Relaxed structures: CaMoO4

Biaxial strain was applied to CaMoO4 in the (001) plane. Positive strain is tensile. The atoms and the rest of the lattice relaxed, so that the only stress is the imposed one.

CaMoO4 (I41/a), -2% biaxial strain in the (001) plane, relaxed in PBEsol (VASP):
{"group": "I4_1/a", "origin": 2, "cell": {"a": 5.106, "c": 11.494}, "sites": [["Ca", "4b", 0, 0.25, 0.625], ["Mo", "4a", 0, 0.25, 0.125], ["O", "16f", 0.1554, 0.4957, 0.2099]]}

CaMoO4 (I41/a), -2% biaxial strain in the (001) plane, relaxed in LDA (SIESTA):
{"group": "I4_1/a", "origin": 2, "cell": {"a": 5.039, "c": 11.272}, "sites": [["Ca", "4b", 0, 0.25, 0.625], ["Mo", "4a", 0, 0.25, 0.125], ["O", "16f", 0.1605, 0.4968, 0.2119]]}

CaMoO4 (I41/a), -1% biaxial strain in the (001) plane, relaxed in PBEsol (VASP):
{"group": "I4_1/a", "origin": 2, "cell": {"a": 5.158, "c": 11.397}, "sites": [["Ca", "4b", 0, 0.25, 0.625], ["Mo", "4a", 0, 0.25, 0.125], ["O", "16f", 0.154, 0.4942, 0.2103]]}

CaMoO4 (I41/a), -1% biaxial strain in the (001) plane, relaxed in LDA (SIESTA):
{"group": "I4_1/a", "origin": 2, "cell": {"a": 5.09, "c": 11.175}, "sites": [["Ca", "4a", 0, 0.25, 0.125], ["Mo", "4b", 0, 0.25, 0.625], ["O", "16f", 0.1596, 0.4952, 0.7122]]}

CaMoO4 (I41/a), +1% biaxial strain in the (001) plane, relaxed in PBEsol (VASP):
{"group": "I4_1/a", "origin": 2, "cell": {"a": 5.262, "c": 11.221}, "sites": [["Ca", "4b", 0, 0.25, 0.625], ["Mo", "4a", 0, 0.25, 0.125], ["O", "16f", 0.1501, 0.4913, 0.2113]]}

CaMoO4 (I41/a), +1% biaxial strain in the (001) plane, relaxed in LDA (SIESTA):
{"group": "I4_1/a", "origin": 2, "cell": {"a": 5.193, "c": 11.001}, "sites": [["Ca", "4b", 0, 0.25, 0.625], ["Mo", "4a", 0, 0.25, 0.125], ["O", "16f", 0.157, 0.492, 0.213]]}

CaMoO4 (I41/a), +2% biaxial strain in the (001) plane, relaxed in PBEsol (VASP):
{"group": "I4_1/a", "origin": 2, "cell": {"a": 5.314, "c": 11.141}, "sites": [["Ca", "4b", 0, 0.25, 0.625], ["Mo", "4a", 0, 0.25, 0.125], ["O", "16f", 0.1475, 0.49, 0.2119]]}

CaMoO4 (I41/a), +2% biaxial strain in the (001) plane, relaxed in LDA (SIESTA):
{"group": "I4_1/a", "origin": 2, "cell": {"a": 5.245, "c": 10.922}, "sites": [["Ca", "4b", 0, 0.25, 0.625], ["Mo", "4a", 0, 0.25, 0.125], ["O", "16f", 0.155, 0.4906, 0.2135]]}

CaMoO4 (I41/a), +2% biaxial strain in the (001) plane, other dimensions held, relaxed in PBEsol (VASP):
{"group": "I4_1/a", "origin": 2, "cell": {"a": 5.314, "c": 11.307}, "sites": [["Ca", "4b", 0, 0.25, 0.625], ["Mo", "4a", 0, 0.25, 0.125], ["O", "16f", 0.1458, 0.4909, 0.2108]]}

CaMoO4 (I41/a), +2% biaxial strain in the (001) plane, other dimensions held, relaxed in LDA (SIESTA):
{"group": "I4_1/a", "origin": 2, "cell": {"a": 5.245, "c": 11.085}, "sites": [["Ca", "4b", 0, 0.25, 0.625], ["Mo", "4a", 0, 0.25, 0.125], ["O", "16f", 0.153, 0.4917, 0.2124]]}
